Relaxed structures: HgIn2Se4

In HgIn2Se4, one Hg atom in 5 was replaced by Al or Au. All runs used one cell of 35 atoms, in which the atoms and the lattice relaxed.

Al substituting for Hg in HgIn2Se4 (I-4), 1 in 5, relaxed in PBEsol (GPAW):
{"group": "I-4", "cell": {"a": 13.009, "c": 11.632}, "sites": [["Al", "2a", 0, 0, 0], ["Hg", "8g", 0.096, 0.3006, 0.498], ["In", "2b", 0, 0, 0.5], ["In", "2c", 0, 0.5, 0.25], ["In", "8g", 0.0941, 0.7995, 0.7499], ["In", "8g", 0.1028, 0.2986, 0.9933], ["Se", "8g", 0.0366, 0.1449, 0.1248], ["Se", "8g", 0.0414, 0.6334, 0.8601], ["Se", "8g", 0.0642, 0.6639, 0.359], ["Se", "8g", 0.0689, 0.1409, 0.6394], ["Se", "8g", 0.2364, 0.7525, 0.1456]]}

Au substituting for Hg in HgIn2Se4 (I-4), 1 in 5, relaxed in PBEsol (GPAW):
{"group": "I-4", "cell": {"a": 12.981, "c": 11.54}, "sites": [["Au", "2a", 0, 0, 0], ["Hg", "8g", 0.0989, 0.3007, 0.4998], ["In", "2b", 0, 0, 0.5], ["In", "2c", 0, 0.5, 0.25], ["In", "8g", 0.0995, 0.2975, 0.0008], ["In", "8g", 0.1001, 0.8021, 0.7508], ["Se", "8g", 0.0322, 0.1535, 0.1371], ["Se", "8g", 0.0413, 0.6355, 0.8594], ["Se", "8g", 0.0597, 0.6659, 0.3585], ["Se", "8g", 0.0661, 0.1415, 0.6406], ["Se", "8g", 0.2342, 0.7578, 0.1407]]}
